Relaxed structures: CoNi3Ge4

A uniaxial stress strained CoNi3Ge4 along [001]. Positive strain is tensile. Indices refer to the conventional cell of the ordered crystal (Pm). The atoms and the rest of the lattice relaxed, so that the only stress is the imposed one.

CoNi3Ge4 (Pm), relaxed in PBEsol (GPAW):
{"group": "Pm", "cell": {"a": 5.311, "b": 3.381, "c": 5.801, "beta": 90.07}, "sites": [["Co", "1a", 0.0058, 0, 0.8091], ["Ge", "1a", 0.1868, 0, 0.4193], ["Ge", "1a", 0.6917, 0, 0.0826], ["Ge", "1b", 0.3044, 0.5, 0.9117], ["Ge", "1b", 0.8142, 0.5, 0.5871], ["Ni", "1a", 0.5079, 0, 0.6904], ["Ni", "1b", 0.4948, 0.5, 0.3091], ["Ni", "1b", 0.9944, 0.5, 0.1906]]}

CoNi3Ge4 (Pm), -1% uniaxial strain along [001], relaxed in PBEsol (GPAW):
{"group": "Pm", "cell": {"a": 5.313, "b": 3.403, "c": 5.743, "beta": 90.05}, "sites": [["Co", "1a", 0.0064, 0, 0.8098], ["Ge", "1a", 0.1861, 0, 0.4173], ["Ge", "1a", 0.6913, 0, 0.0846], ["Ge", "1b", 0.3049, 0.5, 0.9098], ["Ge", "1b", 0.8149, 0.5, 0.589], ["Ni", "1a", 0.5085, 0, 0.6897], ["Ni", "1b", 0.4941, 0.5, 0.3101], ["Ni", "1b", 0.9937, 0.5, 0.1897]]}

CoNi3Ge4 (Pm), -2% uniaxial strain along [001], relaxed in PBEsol (GPAW):
{"group": "Pm", "cell": {"a": 5.309, "b": 3.429, "c": 5.685, "beta": 90.04}, "sites": [["Co", "1a", 0.0071, 0, 0.8103], ["Ge", "1a", 0.1855, 0, 0.4151], ["Ge", "1a", 0.6909, 0, 0.0868], ["Ge", "1b", 0.3055, 0.5, 0.9077], ["Ge", "1b", 0.8155, 0.5, 0.5912], ["Ni", "1a", 0.5091, 0, 0.6891], ["Ni", "1b", 0.4934, 0.5, 0.311], ["Ni", "1b", 0.993, 0.5, 0.1889]]}

CoNi3Ge4 (Pm), -3% uniaxial strain along [001], relaxed in PBEsol (GPAW):
{"group": "Pm", "cell": {"a": 5.312, "b": 3.452, "c": 5.627, "beta": 90.02}, "sites": [["Co", "1a", 0.0077, 0, 0.8109], ["Ge", "1a", 0.1848, 0, 0.4129], ["Ge", "1a", 0.6904, 0, 0.0889], ["Ge", "1b", 0.3061, 0.5, 0.9056], ["Ge", "1b", 0.8161, 0.5, 0.5933], ["Ni", "1a", 0.5097, 0, 0.6883], ["Ni", "1b", 0.4928, 0.5, 0.3119], ["Ni", "1b", 0.9923, 0.5, 0.1882]]}

CoNi3Ge4 (Pm), -3% uniaxial strain along [001], other dimensions held, relaxed in PBEsol (GPAW):
{"group": "Pm", "cell": {"a": 5.311, "b": 3.381, "c": 5.627, "beta": 90.06}, "sites": [["Co", "1a", 0.0077, 0, 0.812], ["Ge", "1a", 0.1845, 0, 0.4156], ["Ge", "1a", 0.6896, 0, 0.0862], ["Ge", "1b", 0.307, 0.5, 0.9085], ["Ge", "1b", 0.8164, 0.5, 0.5903], ["Ni", "1a", 0.5099, 0, 0.6872], ["Ni", "1b", 0.4926, 0.5, 0.3125], ["Ni", "1b", 0.9923, 0.5, 0.1876]]}
